Relaxed structures: NpAu2Si2

In NpAu2Si2, every Si atom was replaced by Ge or Sn. Each began in the structure of NpAu2Si2, and the atoms and the lattice relaxed within its symmetry.

NpAu2Si2 (I4/mmm), spin-polarized, relaxed in PBEsol (VASP):
{"group": "I4/mmm", "cell": {"a": 4.155, "c": 10.35}, "sites": [["Au", "4d", 0, 0.5, 0.25], ["Np", "2a", 0, 0, 0], ["Si", "4e", 0, 0, 0.3899]]}

NpAu2Si2 (I4/mmm), spin-polarized, relaxed in LDA (our DFT code):
{"group": "I4/mmm", "cell": {"a": 4.128, "c": 10.272}, "sites": [["Au", "4d", 0, 0.5, 0.25], ["Np", "2a", 0, 0, 0], ["Si", "4e", 0, 0, 0.3899]]}

NpAu2Si2 (I4/mmm), spin-polarized, relaxed in OFR2 (VASP):
{"group": "I4/mmm", "cell": {"a": 4.201, "c": 10.34}, "sites": [["Au", "4d", 0, 0.5, 0.25], ["Np", "2a", 0, 0, 0], ["Si", "4e", 0, 0, 0.3886]]}

NpAu2Ge2 (I4/mmm), spin-polarized, not the ground state, relaxed in LDA (our DFT code):
{"group": "I4/mmm", "cell": {"a": 4.205, "c": 10.607}, "sites": [["Au", "4d", 0, 0.5, 0.25], ["Ge", "4e", 0, 0, 0.3886], ["Np", "2a", 0, 0, 0]]}

NpAu2Ge2 (I4/mmm), spin-polarized, not the ground state, relaxed in r2SCAN (our DFT code):
{"group": "I4/mmm", "cell": {"a": 4.368, "c": 10.61}, "sites": [["Au", "4d", 0, 0.5, 0.25], ["Ge", "4e", 0, 0, 0.3855], ["Np", "2a", 0, 0, 0]]}

NpAu2Ge2 (I4/mmm), spin-polarized, not the ground state, relaxed in OFR2 (VASP):
{"group": "I4/mmm", "cell": {"a": 4.292, "c": 10.647}, "sites": [["Au", "4d", 0, 0.5, 0.25], ["Ge", "4e", 0, 0, 0.3867], ["Np", "2a", 0, 0, 0]]}

NpAu2Sn2 (I4/mmm), spin-polarized, not the ground state, unstable to distortion according to a learned potential, relaxed in PBEsol (VASP) (doubtful):
{"group": "I4/mmm", "cell": {"a": 4.448, "c": 11.551}, "sites": [["Au", "4d", 0, 0.5, 0.25], ["Np", "2a", 0, 0, 0], ["Sn", "4e", 0, 0, 0.3826]]}

NpAu2Sn2 (I4/mmm), spin-polarized, not the ground state, unstable to distortion according to a learned potential, relaxed in LDA (our DFT code):
{"group": "I4/mmm", "cell": {"a": 4.423, "c": 11.389}, "sites": [["Au", "4d", 0, 0.5, 0.25], ["Np", "2a", 0, 0, 0], ["Sn", "4e", 0, 0, 0.3824]]}

NpAu2Sn2 (I4/mmm), spin-polarized, not the ground state, unstable to distortion according to a learned potential, relaxed in r2SCAN (our DFT code):
{"group": "I4/mmm", "cell": {"a": 4.615, "c": 11.279}, "sites": [["Au", "4d", 0, 0.5, 0.25], ["Np", "2a", 0, 0, 0], ["Sn", "4e", 0, 0, 0.378]]}

NpAu2Sn2 (I4/mmm), spin-polarized, not the ground state, unstable to distortion according to a learned potential, relaxed in OFR2 (VASP):
{"group": "I4/mmm", "cell": {"a": 4.525, "c": 11.368}, "sites": [["Au", "4d", 0, 0.5, 0.25], ["Np", "2a", 0, 0, 0], ["Sn", "4e", 0, 0, 0.3803]]}
